Relaxed structures: Pd4Se

In Pd4Se, a fraction x of the Se atoms was replaced by S. Every composition used one cell of 10 atoms with 2 of these sites, and the atoms and the lattice relaxed.

Pd4Se (P-421c), relaxed in r2SCAN (VASP):
{"group": "P-42_1c", "cell": {"a": 5.275, "c": 5.701}, "sites": [["Pd", "8e", 0.1296, 0.2678, 0.3445], ["Se", "2a", 0, 0, 0]]}

Pd8SeS (P-4), relaxed in PBEsol (VASP):
{"group": "P-4", "cell": {"a": 5.16, "c": 5.591}, "sites": [["Pd", "4h", 0.1315, 0.2611, 0.3377], ["Pd", "4h", 0.2274, 0.3599, 0.8485], ["S", "1a", 0, 0, 0], ["Se", "1d", 0.5, 0.5, 0.5]]}
